Cd2SnS4 (I-42m)

This crystal was modelled from Cd2SnSe4 (I-42m) by replacing Se by S.

The geometry is from r2SCAN (our DFT code, 500 eV cutoff) under symmetry constraints. Single-point runs followed with the hybrid HSE06 (our DFT code). Values from PBEsol (our DFT code) and the machine-learned potential PET-OMat-S follow a separate relaxation.

Computing times, on virtual CPUs of a shared AMD EPYC server
Method | k-points | One run
r2SCAN (our DFT code) | 6×6×6 | 58 s on 1 CPU
PBEsol (our DFT code) | 6×6×6 | 44 s on 1 CPU
r2SCAN (our DFT code, second run) | 6×6×6 | 35 s on 1 CPU
TASK (VASP) | 6×6×6 | not given
r2SCAN50 (our DFT code) | 3×3×3 | 1.7 min on 1 CPU
HSE06 (our DFT code) | 3×3×3 | 50 s on 1 CPU
PET-OMat-S | n/a | under 1 s on 1 CPU
One run is the wall time to compute the 7-atom cell from scratch, at fixed geometry with those k-points, plus any analysis of its bands, orbitals and charges, which differs between methods.

The formation energy's elemental references include the S8 molecule.

Property | r2SCAN | HSE06 | PBEsol | PET-OMat-S
Band gap (eV) | 2.08 | 2.67 | 1.53 | n/a
Formation energy (eV/atom) | −0.663 | n/a | −0.513 | −0.515
Volume per atom (Å³) | 26.81 | n/a | 25.77 | 27.77
Mean static permittivity | 8.6 | n/a | 9.3 | n/a
Bulk modulus (GPa) | n/a | n/a | 27 | 25
Harmonic-mean electron mass (m_e) | 0.246 | n/a | 0.207 | n/a

In r2SCAN the gap is direct; the valence edge is mainly S p; the conduction edge is mainly Cd s and S p. r2SCAN50 typically makes a semiconductor's gap 2.2 eV too wide. The hybrid r2SCAN50 in our DFT code disagrees on the band gap, giving 5.15 eV. TASK in the program VASP disagrees on the harmonic-mean electron mass, giving 0.360 m_e.

At 0 K, r2SCAN finds no imaginary vibration at the zone centre.

The crystal is tetragonal (I-42m). Its primitive cell in POSCAR format:
Cd2SnS4
1.0
-2.9612 2.9612 5.3496
2.9612 -2.9612 5.3496
2.9612 2.9612 -5.3496
S Cd Sn
4 2 1
Direct
0.1335 0.6382 0
0.3618 0.3618 0.4952
0.6382 0.1335 0
0.8665 0.8665 0.5048
0.25 0.75 0.5
0.75 0.25 0.5
0 0 0

Cd has 4 S at 2.55 Å; Sn has 4 S at 2.41 Å.